Relaxed structures: RbMgBO3

In RbMgBO3, one B atom in 6 was replaced by Si, Zn or Ge. All runs used one cell of 36 atoms, in which the atoms and the lattice relaxed.

RbMgBO3 (P63/mmc), relaxed in r2SCAN (VASP):
{"group": "P6_3/mmc", "cell": {"a": 5.334, "c": 5.656}, "sites": [["B", "2c", "1/3", "2/3", 0.25], ["Mg", "2a", 0, 0, 0], ["O", "6h", 0.1813, 0.3626, 0.25], ["Rb", "2d", "1/3", "2/3", 0.75]]}

Si substituting for B in RbMgBO3 (P63/mmc), 1 in 6, spin-polarized, relaxed in r2SCAN (VASP):
{"group": "R3", "cell": {"a": 9.317, "c": 17.303}, "sites": [["B", "3a", 0, 0, 0.5858], ["B", "3a", 0, 0, 0.9047], ["B", "9b", 0.0002, 0.6694, 0.0861], ["Mg", "9b", 0.0001, 0.3347, 0.1694], ["Mg", "9b", 0.0157, 0.3427, 0.3379], ["O", "9b", 0.0004, 0.1701, 0.2597], ["O", "9b", 0.0029, 0.5163, 0.7569], ["O", "9b", 0.1487, 0.8153, 0.4182], ["O", "9b", 0.1504, 0.0004, 0.9059], ["O", "9b", 0.1505, 0.0002, 0.5865], ["O", "9b", 0.1534, 0.8181, 0.7489], ["Rb", "3a", 0, 0, 0.0567], ["Rb", "3a", 0, 0, 0.4176], ["Rb", "3a", 0, 0, 0.7475], ["Rb", "9b", 0.0059, 0.67, 0.5866], ["Si", "3a", 0, 0, 0.2346]]}

Si substituting for B in RbMgBO3 (P63/mmc), 1 in 6, spin-polarized, relaxed in PBEsol (Quantum ESPRESSO):
{"group": "R3", "cell": {"a": 9.297, "c": 17.284}, "sites": [["B", "3a", 0, 0, 0.2524], ["B", "3a", 0, 0, 0.5733], ["B", "9b", 0.0004, 0.6691, 0.7527], ["Mg", "9b", 0.0006, 0.3357, 0.836], ["Mg", "9b", 0.0121, 0.3422, 0.0044], ["O", "9b", 0, 0.5173, 0.7521], ["O", "9b", 0.0001, 0.1509, 0.253], ["O", "9b", 0.0002, 0.1706, 0.9259], ["O", "9b", 0.0027, 0.5156, 0.4227], ["O", "9b", 0.151, 0.0005, 0.5746], ["O", "9b", 0.1534, 0.8181, 0.4158], ["Rb", "3a", 0, 0, 0.0837], ["Rb", "3a", 0, 0, 0.415], ["Rb", "3a", 0, 0, 0.7243], ["Rb", "9b", 0.0052, 0.6701, 0.2531], ["Si", "3a", 0, 0, 0.9005]]}

Zn substituting for B in RbMgBO3 (P63/mmc), 1 in 6, spin-polarized, relaxed in r2SCAN (VASP):
{"group": "R32", "cell": {"a": 9.418, "c": 17.125}, "sites": [["B", "6c", 0, 0, 0.3333], ["B", "9e", 0, 0.6657, 0.5], ["Mg", "18f", 0.006, 0.3501, 0.9172], ["O", "9d", 0, 0.1957, 0], ["O", "9e", 0, 0.5162, 0.5], ["O", "18f", 0.0003, 0.5179, 0.8376], ["O", "18f", 0.0084, 0.1518, 0.3331], ["Rb", "3b", 0, 0, 0.5], ["Rb", "6c", 0, 0, 0.1675], ["Rb", "9d", 0, 0.6721, 0], ["Zn", "3a", 0, 0, 0]]}

Zn substituting for B in RbMgBO3 (P63/mmc), 1 in 6, spin-polarized, relaxed in PBEsol (Quantum ESPRESSO):
{"group": "R32", "cell": {"a": 9.396, "c": 17.132}, "sites": [["B", "6c", 0, 0, 0.3338], ["B", "9e", 0, 0.6659, 0.5], ["Mg", "18f", 0.004, 0.348, 0.917], ["O", "9d", 0, 0.1954, 0], ["O", "9e", 0, 0.5162, 0.5], ["O", "18f", 0, 0.5171, 0.8368], ["O", "18f", 0.0088, 0.1524, 0.3336], ["Rb", "3b", 0, 0, 0.5], ["Rb", "6c", 0, 0, 0.1689], ["Rb", "9d", 0, 0.6725, 0], ["Zn", "3a", 0, 0, 0]]}

Ge substituting for B in RbMgBO3 (P63/mmc), 1 in 6, spin-polarized, relaxed in r2SCAN (VASP):
{"group": "R3", "cell": {"a": 9.366, "c": 17.381}, "sites": [["B", "3a", 0, 0, 0.585], ["B", "3a", 0, 0, 0.901], ["B", "9b", 0.0028, 0.6667, 0.7527], ["Ge", "3a", 0, 0, 0.2275], ["Mg", "9b", 0.004, 0.3292, 0.5034], ["Mg", "9b", 0.0236, 0.3505, 0.3381], ["O", "9b", 0.0006, 0.1812, 0.2586], ["O", "9b", 0.0014, 0.15, 0.5861], ["O", "9b", 0.0037, 0.5182, 0.7596], ["O", "9b", 0.1482, 0.8148, 0.4175], ["O", "9b", 0.1502, 0.0025, 0.9023], ["O", "9b", 0.1525, 0.8173, 0.7461], ["Rb", "3a", 0, 0, 0.0522], ["Rb", "3a", 0, 0, 0.4127], ["Rb", "3a", 0, 0, 0.7467], ["Rb", "9b", 0.0059, 0.6681, 0.5867]]}

Ge substituting for B in RbMgBO3 (P63/mmc), 1 in 6, spin-polarized, relaxed in PBEsol (Quantum ESPRESSO):
{"group": "R3", "cell": {"a": 9.344, "c": 17.344}, "sites": [["B", "3a", 0, 0, 0.2527], ["B", "3a", 0, 0, 0.571], ["B", "9b", 0.0006, 0.6695, 0.7532], ["Ge", "3a", 0, 0, 0.8942], ["Mg", "9b", 0.0037, 0.342, 0.8372], ["Mg", "9b", 0.0177, 0.3483, 0.0054], ["O", "9b", 0.0002, 0.1814, 0.9254], ["O", "9b", 0.0003, 0.518, 0.7524], ["O", "9b", 0.0019, 0.1507, 0.2536], ["O", "9b", 0.0032, 0.5166, 0.4251], ["O", "9b", 0.1509, 0.0027, 0.5725], ["O", "9b", 0.1525, 0.817, 0.4145], ["Rb", "3a", 0, 0, 0.0798], ["Rb", "3a", 0, 0, 0.4151], ["Rb", "3a", 0, 0, 0.721], ["Rb", "9b", 0.0049, 0.6684, 0.2539]]}
